Relaxed structures: CuInSe2

The amount of As in CuInSe2 was varied, by putting it in place of one In atom in cells of 40 and 16 atoms. In each cell the atoms and the lattice relaxed.

CuInSe2 (I-42d), relaxed in r2SCAN+D4:
{"group": "I-42d", "cell": {"a": 5.78, "c": 11.625}, "sites": [["Cu", "4a", 0, 0, 0], ["In", "4b", 0, 0, 0.5], ["Se", "8d", 0.2199, 0.75, 0.125]]}

As substituting for In in CuInSe2 (I-42d), 10% As, relaxed in r2SCAN:
{"group": "I-4", "cell": {"a": 12.986, "c": 11.651}, "sites": [["As", "2c", 0, 0.5, 0.25], ["Cu", "2b", 0, 0, 0.5], ["Cu", "2d", 0, 0.5, 0.75], ["Cu", "8g", 0.0994, 0.3002, 0.0013], ["Cu", "8g", 0.0999, 0.8001, 0.2499], ["In", "2a", 0, 0, 0], ["In", "8g", 0.1, 0.3006, 0.4991], ["In", "8g", 0.1, 0.7994, 0.7501], ["Se", "8g", 0.0386, 0.1439, 0.3749], ["Se", "8g", 0.0441, 0.6635, 0.1254], ["Se", "8g", 0.0558, 0.6378, 0.6246], ["Se", "8g", 0.0618, 0.1561, 0.8753], ["Se", "8g", 0.2382, 0.7447, 0.3751]]}

As substituting for In in CuInSe2 (I-42d), 10% As, relaxed in PBEsol:
{"group": "I-4", "cell": {"a": 12.895, "c": 11.571}, "sites": [["As", "2c", 0, 0.5, 0.25], ["Cu", "2b", 0, 0, 0.5], ["Cu", "2d", 0, 0.5, 0.75], ["Cu", "8g", 0.0995, 0.3005, 0.0014], ["Cu", "8g", 0.1, 0.8004, 0.2502], ["In", "2a", 0, 0, 0], ["In", "8g", 0.0997, 0.7994, 0.7503], ["In", "8g", 0.0998, 0.3006, 0.4988], ["Se", "8g", 0.037, 0.1429, 0.3748], ["Se", "8g", 0.0432, 0.6646, 0.1261], ["Se", "8g", 0.0566, 0.6361, 0.6246], ["Se", "8g", 0.0638, 0.1571, 0.8756], ["Se", "8g", 0.2367, 0.744, 0.3752]]}

As substituting for In in CuInSe2 (I-42d), 10% As, relaxed in r2SCAN+D4:
{"group": "I-4", "cell": {"a": 12.934, "c": 11.603}, "sites": [["As", "2c", 0, 0.5, 0.25], ["Cu", "2b", 0, 0, 0.5], ["Cu", "2d", 0, 0.5, 0.75], ["Cu", "8g", 0.0994, 0.3003, 0.0014], ["Cu", "8g", 0.0999, 0.8002, 0.25], ["In", "2a", 0, 0, 0], ["In", "8g", 0.0999, 0.3006, 0.499], ["In", "8g", 0.1, 0.7994, 0.7501], ["Se", "8g", 0.0385, 0.1438, 0.3749], ["Se", "8g", 0.044, 0.6637, 0.1255], ["Se", "8g", 0.0559, 0.6376, 0.6245], ["Se", "8g", 0.0619, 0.1563, 0.8753], ["Se", "8g", 0.238, 0.7446, 0.3751]]}

As substituting for In in CuInSe2 (I-42d), 25% As, relaxed in r2SCAN:
16
Lattice="-2.9123 2.9096 5.801 2.9123 -2.9096 5.801 5.8154 5.8099 0" pbc="T T T"
As 2.91 -0.002 2.913
Cu 5.818 2.903 2.913
Se 1.437 1.655 4.346
Se 4.358 4.199 4.355
In -0.005 0.026 5.801
Cu -2.894 2.903 5.803
Cu 2.889 2.911 5.803
In 0 5.788 5.801
Se 1.62 -1.452 7.234
Se 4.2 1.447 7.234
Se 1.644 4.366 7.266
Se 4.167 7.259 7.266
Cu 2.91 -0.002 8.69
In 5.818 2.903 8.692
Se 1.47 1.25 10.147
Se 4.365 4.516 10.156

As substituting for In in CuInSe2 (I-42d), 25% As, relaxed in PBEsol:
16
Lattice="-2.8919 2.8884 5.758 2.8919 -2.8884 5.758 5.7757 5.7687 0" pbc="T T T"
As 2.89 -0.002 2.893
Cu 5.778 2.882 2.904
Se 1.428 1.662 4.305
Se 4.325 4.146 4.327
In -0.006 0.028 5.759
Cu -2.871 2.885 5.759
Cu 2.867 2.888 5.759
In 0.002 5.745 5.759
Se 1.633 -1.443 7.176
Se 4.147 1.439 7.176
Se 1.652 4.331 7.22
Se 4.12 7.211 7.22
Cu 2.89 -0.002 8.613
In 5.778 2.882 8.626
Se 1.46 1.222 10.063
Se 4.339 4.507 10.085

As substituting for In in CuInSe2 (I-42d), 25% As, relaxed in r2SCAN+D4:
16
Lattice="-2.9015 2.8982 5.775 2.9015 -2.8982 5.775 5.7922 5.7855 0" pbc="T T T"
As 2.899 -0.003 2.902
Cu 5.795 2.89 2.905
Se 1.43 1.652 4.325
Se 4.34 4.18 4.336
In -0.006 0.029 5.775
Cu -2.882 2.892 5.777
Cu 2.876 2.899 5.777
In 0 5.762 5.775
Se 1.616 -1.446 7.198
Se 4.182 1.441 7.198
Se 1.64 4.347 7.236
Se 4.147 7.229 7.236
Cu 2.899 -0.003 8.645
In 5.795 2.89 8.652
Se 1.466 1.241 10.1
Se 4.348 4.498 10.111
